Relaxed structures: TaAs

In TaAs, one As atom in 18 was replaced by Be, Nb or W. All runs used one cell of 36 atoms, in which the atoms and the lattice relaxed.

Be substituting for As in TaAs (I41md), 1 in 18, relaxed in r2SCAN:
{"group": "Imm2", "cell": {"a": 10.277, "b": 10.358, "c": 11.645}, "sites": [["As", "2a", 0, 0, 0.6678], ["As", "4c", 0.1651, 0.5, 0.1704], ["As", "4c", 0.1703, 0, 0.9166], ["As", "4d", 0, 0.1663, 0.4177], ["As", "4d", 0, 0.335, 0.666], ["As", "8e", 0.1669, 0.1668, 0.1665], ["As", "8e", 0.167, 0.3327, 0.9184], ["Be", "2b", 0, 0.5, 0.4124], ["Ta", "2a", 0, 0, 0.2506], ["Ta", "2b", 0, 0.5, 0.0004], ["Ta", "4c", 0.1667, 0, 0.4999], ["Ta", "4c", 0.167, 0.5, 0.7508], ["Ta", "4d", 0, 0.1645, 0.9991], ["Ta", "4d", 0, 0.3349, 0.2537], ["Ta", "8e", 0.1631, 0.3351, 0.4977], ["Ta", "8e", 0.1668, 0.1669, 0.7504]]}

Be substituting for As in TaAs (I41md), 1 in 18, relaxed in PBEsol:
{"group": "Imm2", "cell": {"a": 10.239, "b": 10.309, "c": 11.525}, "sites": [["As", "2b", 0, 0.5, 0.6681], ["As", "4c", 0.1651, 0, 0.1708], ["As", "4c", 0.1701, 0.5, 0.9166], ["As", "4d", 0, 0.1647, 0.6664], ["As", "4d", 0, 0.3336, 0.4181], ["As", "8e", 0.1669, 0.3332, 0.1667], ["As", "8e", 0.1672, 0.1674, 0.9189], ["Be", "2a", 0, 0, 0.4126], ["Ta", "2a", 0, 0, 0.0002], ["Ta", "2b", 0, 0.5, 0.2503], ["Ta", "4c", 0.1667, 0.5, 0.4998], ["Ta", "4c", 0.1672, 0, 0.7507], ["Ta", "4d", 0, 0.1654, 0.253], ["Ta", "4d", 0, 0.3354, 0.9989], ["Ta", "8e", 0.1632, 0.1645, 0.4974], ["Ta", "8e", 0.1667, 0.3329, 0.7499]]}

Be substituting for As in TaAs (I41md), 1 in 18, relaxed in HSE06:
{"group": "Imm2", "cell": {"a": 10.249, "b": 10.338, "c": 11.59}, "sites": [["As", "2b", 0, 0.5, 0.6683], ["As", "4c", 0.1651, 0, 0.1712], ["As", "4c", 0.1702, 0.5, 0.9164], ["As", "4d", 0, 0.1648, 0.6654], ["As", "4d", 0, 0.3344, 0.4179], ["As", "8e", 0.1668, 0.167, 0.9184], ["As", "8e", 0.1668, 0.3332, 0.1665], ["Be", "2a", 0, 0, 0.4132], ["Ta", "2a", 0, 0, 0.0009], ["Ta", "2b", 0, 0.5, 0.2503], ["Ta", "4c", 0.1668, 0.5, 0.5003], ["Ta", "4c", 0.1671, 0, 0.7507], ["Ta", "4d", 0, 0.1654, 0.2545], ["Ta", "4d", 0, 0.3353, 0.9987], ["Ta", "8e", 0.1638, 0.1657, 0.497], ["Ta", "8e", 0.1669, 0.3327, 0.7502]]}

Nb substituting for As in TaAs (I41md), 1 in 18, relaxed in r2SCAN:
{"group": "Imm2", "cell": {"a": 10.258, "b": 10.619, "c": 11.55}, "sites": [["As", "2b", 0, 0.5, 0.6679], ["As", "4c", 0.1612, 0, 0.1727], ["As", "4c", 0.1759, 0.5, 0.918], ["As", "4d", 0, 0.176, 0.663], ["As", "4d", 0, 0.3427, 0.4148], ["As", "8e", 0.1602, 0.1608, 0.9108], ["As", "8e", 0.164, 0.3307, 0.1665], ["Nb", "2a", 0, 0, 0.4879], ["Ta", "2a", 0, 0, 0.9975], ["Ta", "2b", 0, 0.5, 0.2446], ["Ta", "4c", 0.1616, 0, 0.7393], ["Ta", "4c", 0.1713, 0.5, 0.499], ["Ta", "4d", 0, 0.1641, 0.2625], ["Ta", "4d", 0, 0.3355, 0.9941], ["Ta", "8e", 0.1691, 0.3346, 0.7492], ["Ta", "8e", 0.1726, 0.187, 0.4952]]}

Nb substituting for As in TaAs (I41md), 1 in 18, relaxed in PBEsol:
{"group": "Imm2", "cell": {"a": 10.241, "b": 10.58, "c": 11.381}, "sites": [["As", "2b", 0, 0.5, 0.6677], ["As", "4c", 0.1617, 0, 0.1733], ["As", "4c", 0.1756, 0.5, 0.9187], ["As", "4d", 0, 0.1766, 0.6631], ["As", "4d", 0, 0.3422, 0.4157], ["As", "8e", 0.1598, 0.161, 0.911], ["As", "8e", 0.1639, 0.3303, 0.1674], ["Nb", "2a", 0, 0, 0.4879], ["Ta", "2a", 0, 0, 0.9975], ["Ta", "2b", 0, 0.5, 0.2446], ["Ta", "4c", 0.1615, 0, 0.738], ["Ta", "4c", 0.1717, 0.5, 0.4979], ["Ta", "4d", 0, 0.1633, 0.2625], ["Ta", "4d", 0, 0.3353, 0.994], ["Ta", "8e", 0.1687, 0.3348, 0.7489], ["Ta", "8e", 0.173, 0.186, 0.4946]]}

Nb substituting for As in TaAs (I41md), 1 in 18, relaxed in HSE06:
{"group": "Imm2", "cell": {"a": 10.239, "b": 10.591, "c": 11.488}, "sites": [["As", "2a", 0, 0, 0.6677], ["As", "4c", 0.1616, 0.5, 0.1725], ["As", "4c", 0.1761, 0, 0.9184], ["As", "4d", 0, 0.1577, 0.4149], ["As", "4d", 0, 0.3237, 0.663], ["As", "8e", 0.1601, 0.3391, 0.9106], ["As", "8e", 0.1638, 0.1694, 0.1667], ["Nb", "2b", 0, 0.5, 0.4882], ["Ta", "2a", 0, 0, 0.2446], ["Ta", "2b", 0, 0.5, 0.9974], ["Ta", "4c", 0.1614, 0.5, 0.7393], ["Ta", "4c", 0.1712, 0, 0.4983], ["Ta", "4d", 0, 0.1644, 0.9942], ["Ta", "4d", 0, 0.3363, 0.262], ["Ta", "8e", 0.1691, 0.1652, 0.7492], ["Ta", "8e", 0.1726, 0.3129, 0.4955]]}

W substituting for As in TaAs (I41md), 1 in 18, relaxed in r2SCAN:
{"group": "Imm2", "cell": {"a": 10.366, "b": 10.514, "c": 11.517}, "sites": [["As", "2a", 0, 0, 0.666], ["As", "4c", 0.1635, 0.5, 0.1724], ["As", "4c", 0.1694, 0, 0.9152], ["As", "4d", 0, 0.1591, 0.4155], ["As", "4d", 0, 0.3261, 0.6611], ["As", "8e", 0.1606, 0.3395, 0.9107], ["As", "8e", 0.1635, 0.17, 0.1665], ["Ta", "2a", 0, 0, 0.2446], ["Ta", "2b", 0, 0.5, 0.9984], ["Ta", "4c", 0.162, 0.5, 0.7377], ["Ta", "4c", 0.1708, 0, 0.4985], ["Ta", "4d", 0, 0.1659, 0.9941], ["Ta", "4d", 0, 0.3421, 0.2672], ["Ta", "8e", 0.1677, 0.1665, 0.7473], ["Ta", "8e", 0.175, 0.3192, 0.4923], ["W", "2b", 0, 0.5, 0.4901]]}

W substituting for As in TaAs (I41md), 1 in 18, relaxed in PBEsol:
{"group": "Imm2", "cell": {"a": 10.317, "b": 10.501, "c": 11.355}, "sites": [["As", "2a", 0, 0, 0.6663], ["As", "4c", 0.1636, 0.5, 0.1726], ["As", "4c", 0.1696, 0, 0.9161], ["As", "4d", 0, 0.1594, 0.4164], ["As", "4d", 0, 0.3251, 0.6616], ["As", "8e", 0.1605, 0.3393, 0.9108], ["As", "8e", 0.1631, 0.1704, 0.1673], ["Ta", "2a", 0, 0, 0.2442], ["Ta", "2b", 0, 0.5, 0.9978], ["Ta", "4c", 0.162, 0.5, 0.7362], ["Ta", "4c", 0.1712, 0, 0.4978], ["Ta", "4d", 0, 0.1664, 0.994], ["Ta", "4d", 0, 0.3418, 0.2663], ["Ta", "8e", 0.1676, 0.1662, 0.747], ["Ta", "8e", 0.1748, 0.3194, 0.4924], ["W", "2b", 0, 0.5, 0.4893]]}

W substituting for As in TaAs (I41md), 1 in 18, relaxed in HSE06:
{"group": "Imm2", "cell": {"a": 10.334, "b": 10.505, "c": 11.446}, "sites": [["As", "2a", 0, 0, 0.6662], ["As", "4c", 0.1639, 0.5, 0.1724], ["As", "4c", 0.1696, 0, 0.9152], ["As", "4d", 0, 0.159, 0.4158], ["As", "4d", 0, 0.3264, 0.661], ["As", "8e", 0.1603, 0.3394, 0.9107], ["As", "8e", 0.1632, 0.1704, 0.1667], ["Ta", "2a", 0, 0, 0.2445], ["Ta", "2b", 0, 0.5, 0.9982], ["Ta", "4c", 0.1625, 0.5, 0.7375], ["Ta", "4c", 0.1711, 0, 0.4985], ["Ta", "4d", 0, 0.1664, 0.9942], ["Ta", "4d", 0, 0.3426, 0.2675], ["Ta", "8e", 0.1675, 0.1667, 0.747], ["Ta", "8e", 0.1752, 0.3193, 0.492], ["W", "2b", 0, 0.5, 0.4904]]}
